Computed properties of AgAuRe2O8 (I-4)

The starting structure is that of AgReO4 (I4_1/a), with half of the Ag replaced by Au in one ordered arrangement.

We optimised the atoms and lattice with plane-wave PBEsol, keeping the symmetry. For comparison we relaxed it with the machine-learned potential MACE-MPA-0+D3(BJ) and r2SCAN.

Computing times, on virtual CPUs of a shared Intel Xeon (Granite Rapids) server
Method | k-points | One run
PBEsol | 6×6×6 | 2.3 min on 1 CPU
r2SCAN | 6×6×6 | 92 s on 1 CPU
MACE-MPA-0+D3(BJ) | n/a | under 1 s on 1 CPU
One run is the wall time to compute the 12-atom cell from scratch, at fixed geometry with those k-points, plus any analysis of its bands, orbitals and charges, which differs between methods.

A machine-learned potential finds that this structure, once disturbed, distorts and gains at least 52 meV per atom. Spin-orbit coupling is left out of the properties listed below, though the crystal holds Re.

The crystal is tetragonal (I-4). Its primitive cell in extended XYZ format, in Å:
12
Lattice="-2.7062 2.7062 5.5657 2.7062 -2.7062 5.5657 2.7062 2.7062 -5.5657" pbc="T T T"
O 1.996 1.456 4.571
O 1.465 0.715 7.351
O 1.241 1.992 1.785
O 0.71 1.25 -0.995
O -0.715 1.465 3.781
O 4.162 0.71 0.995
O -1.456 1.996 6.561
O 3.421 1.241 -1.785
Ag 0 0 5.566
Re 0 0 0
Re 0 2.706 2.783
Au 2.706 0 2.783

At 0 K, MACE-MPA-0+D3(BJ) finds almost no stiffness against one strain.

Property | Method and value
Band gap (eV) | PBEsol gives 1.16, r2SCAN gives 1.63
Formation energy (eV/atom) | PBEsol gives −1.121, MACE-MPA-0+D3(BJ) gives −1.290, r2SCAN gives −1.260
Volume per atom (Å³) | PBEsol gives 13.59, MACE-MPA-0+D3(BJ) gives 14.67, r2SCAN gives 13.98
Harmonic-mean electron mass (m_e) | PBEsol gives 0.777, r2SCAN gives 0.914

In PBEsol the gap is direct; the valence edge is mainly Au d and O p; the conduction edge is mainly Re d and Au s.